Relaxed structures: K2HfTeO6

One point defect at a time was put into K2HfTeO6: O vacancy; Hf vacancy. The perfect cell has 40 atoms. Its lattice was held, and the atoms relaxed.

A neutral O vacancy in K2HfTeO6 (Fm-3m), 40-atom cell, relaxed in r2SCAN:
{"group": "P4mm", "cell": {"a": 8.007, "c": 8.007}, "sites": [["Hf", "1a", 0, 0, 0], ["Hf", "1b", 0.5, 0.5, 0.9667], ["Hf", "2c", 0, 0.5, 0.5017], ["K", "4d", 0.2472, 0.2472, 0.2522], ["K", "4d", 0.2487, 0.2487, 0.7453], ["O", "1a", 0, 0, 0.2593], ["O", "1a", 0, 0, 0.7421], ["O", "1b", 0.5, 0.5, 0.7285], ["O", "2c", 0, 0.5, 0.2408], ["O", "2c", 0, 0.5, 0.7649], ["O", "4e", 0, 0.2394, 0.5006], ["O", "4e", 0, 0.2597, 0.002], ["O", "4f", 0.2448, 0.5, 0.0065], ["O", "4f", 0.2525, 0.5, 0.5059], ["Te", "1a", 0, 0, 0.5006], ["Te", "1b", 0.5, 0.5, 0.4748], ["Te", "2c", 0, 0.5, 0.0025]]}

A neutral O vacancy in K2HfTeO6 (Fm-3m), 40-atom cell, relaxed in PBEsol:
{"group": "P4mm", "cell": {"a": 8.008, "c": 8.008}, "sites": [["Hf", "1a", 0, 0, 0.9997], ["Hf", "1b", 0.5, 0.5, 0.9671], ["Hf", "2c", 0, 0.5, 0.5014], ["K", "4d", 0.2467, 0.2467, 0.2521], ["K", "4d", 0.2488, 0.2488, 0.7446], ["O", "1a", 0, 0, 0.2583], ["O", "1a", 0, 0, 0.743], ["O", "1b", 0.5, 0.5, 0.7293], ["O", "2c", 0, 0.5, 0.2419], ["O", "2c", 0, 0.5, 0.7639], ["O", "4e", 0, 0.2404, 0.5005], ["O", "4e", 0, 0.2587, 0.002], ["O", "4f", 0.2459, 0.5, 0.0073], ["O", "4f", 0.2517, 0.5, 0.5057], ["Te", "1a", 0, 0, 0.5006], ["Te", "1b", 0.5, 0.5, 0.4745], ["Te", "2c", 0, 0.5, 0.0025]]}

A neutral Hf vacancy in K2HfTeO6 (Fm-3m), 40-atom cell, spin-polarized, relaxed in r2SCAN:
{"group": "Pm-3m", "cell": {"a": 8.007}, "sites": [["Hf", "3c", 0, 0.5, 0.5], ["K", "8g", 0.2406, 0.2406, 0.2406], ["O", "6e", 0, 0, 0.2687], ["O", "6f", 0.2596, 0.5, 0.5], ["O", "12h", 0, 0.2426, 0.5], ["Te", "1b", 0.5, 0.5, 0.5], ["Te", "3d", 0, 0, 0.5]]}

A neutral Hf vacancy in K2HfTeO6 (Fm-3m), 40-atom cell, spin-polarized, relaxed in PBEsol (doubtful):
{"group": "Pm-3m", "cell": {"a": 8.008}, "sites": [["Hf", "3c", 0, 0.5, 0.5], ["K", "8g", 0.2392, 0.2392, 0.2392], ["O", "6e", 0, 0, 0.2681], ["O", "6f", 0.259, 0.5, 0.5], ["O", "12h", 0, 0.2441, 0.5], ["Te", "1b", 0.5, 0.5, 0.5], ["Te", "3d", 0, 0, 0.5]]}
